Relaxed structures: TaNbP2

One point defect at a time was put into TaNbP2: Nb vacancy; Ta-on-Nb antisite; Ta vacancy. The perfect cell has 36 atoms. Its lattice was held, and the atoms relaxed.

A neutral Nb vacancy in TaNbP2 (Imm2), 36-atom cell, relaxed in PBEsol (GPAW):
{"group": "Imm2", "cell": {"a": 9.924, "b": 9.968, "c": 11.299}, "sites": [["Nb", "4c", 0.1653, 0.5, 0.2517], ["Nb", "4d", 0, 0.3348, 0.7509], ["Nb", "8e", 0.1667, 0.1671, 0.2501], ["P", "2a", 0, 0, 0.3321], ["P", "2b", 0, 0.5, 0.0837], ["P", "4c", 0.1677, 0, 0.59], ["P", "4c", 0.1679, 0.5, 0.8331], ["P", "4d", 0, 0.1642, 0.0803], ["P", "4d", 0, 0.3319, 0.3342], ["P", "8e", 0.1632, 0.1665, 0.8295], ["P", "8e", 0.1652, 0.3315, 0.5829], ["Ta", "2b", 0, 0.5, 0.4997], ["Ta", "4c", 0.1714, 0, 0.9965], ["Ta", "4d", 0, 0.1634, 0.5007], ["Ta", "8e", 0.1679, 0.3347, 0.9992]]}

A neutral Ta-on-Nb antisite in TaNbP2 (Imm2), 36-atom cell, relaxed in PBEsol (GPAW):
{"group": "Imm2", "cell": {"a": 9.924, "b": 9.968, "c": 11.299}, "sites": [["Nb", "4c", 0.1664, 0.5, 0.25], ["Nb", "4d", 0, 0.333, 0.7498], ["Nb", "8e", 0.1667, 0.1666, 0.2501], ["P", "2a", 0, 0, 0.3328], ["P", "2b", 0, 0.5, 0.0826], ["P", "4c", 0.1665, 0.5, 0.8325], ["P", "4c", 0.1667, 0, 0.5828], ["P", "4d", 0, 0.1667, 0.0828], ["P", "4d", 0, 0.3332, 0.3327], ["P", "8e", 0.1668, 0.3335, 0.5827], ["P", "8e", 0.1669, 0.1667, 0.8326], ["Ta", "2a", 0, 0, 0.7502], ["Ta", "2b", 0, 0.5, 0.4998], ["Ta", "4c", 0.1664, 0, 0.9998], ["Ta", "4d", 0, 0.1669, 0.5], ["Ta", "8e", 0.1667, 0.3333, 0.9998]]}

A neutral Ta vacancy in TaNbP2 (Imm2), 36-atom cell, relaxed in PBEsol (GPAW):
{"group": "Imm2", "cell": {"a": 9.924, "b": 9.968, "c": 11.299}, "sites": [["Nb", "2b", 0, 0.5, 0.4159], ["Nb", "4c", 0.1643, 0, 0.9172], ["Nb", "4d", 0, 0.1708, 0.414], ["Nb", "8e", 0.1657, 0.3317, 0.9166], ["P", "2a", 0, 0, 0.7489], ["P", "2b", 0, 0.5, 0.0003], ["P", "4c", 0.1644, 0, 0.4972], ["P", "4c", 0.1681, 0.5, 0.2503], ["P", "4d", 0, 0.1673, 0.0065], ["P", "4d", 0, 0.3319, 0.7508], ["P", "8e", 0.1663, 0.1622, 0.2462], ["P", "8e", 0.1681, 0.3353, 0.4993], ["Ta", "4c", 0.1643, 0.5, 0.6676], ["Ta", "4d", 0, 0.3337, 0.1675], ["Ta", "8e", 0.167, 0.167, 0.6663]]}
